Computed properties of Lu2Zr3Al3 (Amm2)

The starting structure is that of LuZr3 (P6_3/mmc), with half of the Zr replaced by Al in one ordered arrangement.

How was it computed?
Structure relaxed by PBE in the program VASP. Also run on that structure: LAK (VASP). Relaxed separately: the machine-learned potential SevenNet-0.

Computing times, on virtual CPUs of a shared server
Method | k-points | One run
PBE (VASP) | 7×7×7 | 5.5 min on 1 CPU
LAK (VASP) | 7×7×7 | 9.5 min on 2 CPUs
SevenNet-0 | n/a | under 1 s on 1 CPU
One run is the wall time to compute the 8-atom cell from scratch, at fixed geometry with those k-points, plus any analysis of its bands, orbitals and charges, which differs between methods.

A machine-learned potential finds that this structure, once disturbed, distorts and gains at least 135 meV per atom. The density of states is a broadened average over interpolated bands, and can be 20% or more from the value at the Fermi level itself.

Where are the atoms?
The crystal is orthorhombic (Amm2). Its primitive cell in extended XYZ format, in Å:
8
Lattice="5.041 0 0 0 3.1435 5.536 0 -3.1435 5.536" pbc="T T T"
Al 0 0 9.232
Al 2.52 -1.641 4.676
Al 2.52 1.641 4.676
Zr 0 1.713 6.382
Zr 0 -1.713 6.382
Zr 2.52 0 1.844
Lu 2.52 0 7.346
Lu 0 0 3.75

What does the calculation predict?
Property | Method and value
Formation energy (eV/atom) | PBE gives −0.124, SevenNet-0 gives −0.218
Volume per atom (Å³) | PBE gives 21.93, SevenNet-0 gives 21.67
Density of states at E_F (states/eV per atom) | PBE gives 0.82, LAK gives 0.72

It has no band gap in PBE.

What is known of its stability?
At 0 K, SevenNet-0 finds almost no stiffness against one strain.